In4Ga2PAs5 (Cm)

The starting structure is that of In2GaAs3 (I-4m2), with 1/6 of the As replaced by P in one ordered arrangement.

Method
The geometry is from PBEsol (VASP, 450 eV cutoff) under symmetry constraints. Single-point runs followed with SCAN (VASP). Values from the machine-learned potential SevenNet-l3i5 follow a separate relaxation.

Computing times, on virtual CPUs of a shared server
Method | k-points | One run
PBEsol (VASP) | 7×4×7 | 3.3 min on 16 CPUs
SCAN (VASP) | 7×4×7 | 21 min on 16 CPUs
HSE06 (VASP) | 4×2×4 | 19 min on 16 CPUs
SevenNet-l3i5 | n/a | under 1 s on 1 CPU
One run is the wall time to compute the 12-atom cell from scratch, at fixed geometry with those k-points, plus any analysis of its bands, orbitals and charges, which differs between methods.

The formation energy's elemental references include orthorhombic P.

Properties
Method | Band gap (eV) | Formation energy (eV/atom) | Volume per atom (Å³) | Bulk modulus (GPa)
PBEsol | 0.00 | −0.219 | 25.83 | n/a
SevenNet-l3i5 | n/a | −0.266 | 27.08 | 53
SCAN | 0.17 | n/a | n/a | n/a

It has no band gap in PBEsol. The tight-binding model GFN1-xTB has no result, as it failed a test of convergence.

Stability
At 0 K, SevenNet-l3i5 finds no imaginary vibration in a supercell of 24 atoms.

Structure
data_In4Ga2PAs5
_symmetry_space_group_name_H-M 'Cm'
_symmetry_Int_Tables_number 8
_cell_length_a 18.287
_cell_length_b 4.177
_cell_length_c 8.335
_cell_angle_alpha 90
_cell_angle_beta 103.18
_cell_angle_gamma 90
loop_
_atom_site_label
_atom_site_fract_x
_atom_site_fract_y
_atom_site_fract_z
P1 0.0751 0 0.2877
Ga1 0.0016 0 0.0076
Ga2 0.0021 0 0.4945
As1 0.7483 0 0.1268
As2 0.0748 0 0.7874
As3 0.4256 0 0.9654
As4 0.75 0 0.6219
As5 0.4268 0 0.461
In1 0.3359 0 0.1696
In2 0.6584 0 0.3298
In3 0.3384 0 0.6679
In4 0.6631 0 0.8304

Ga has 3 As at 2.48 to 2.51 and 1 P at 2.41 Å.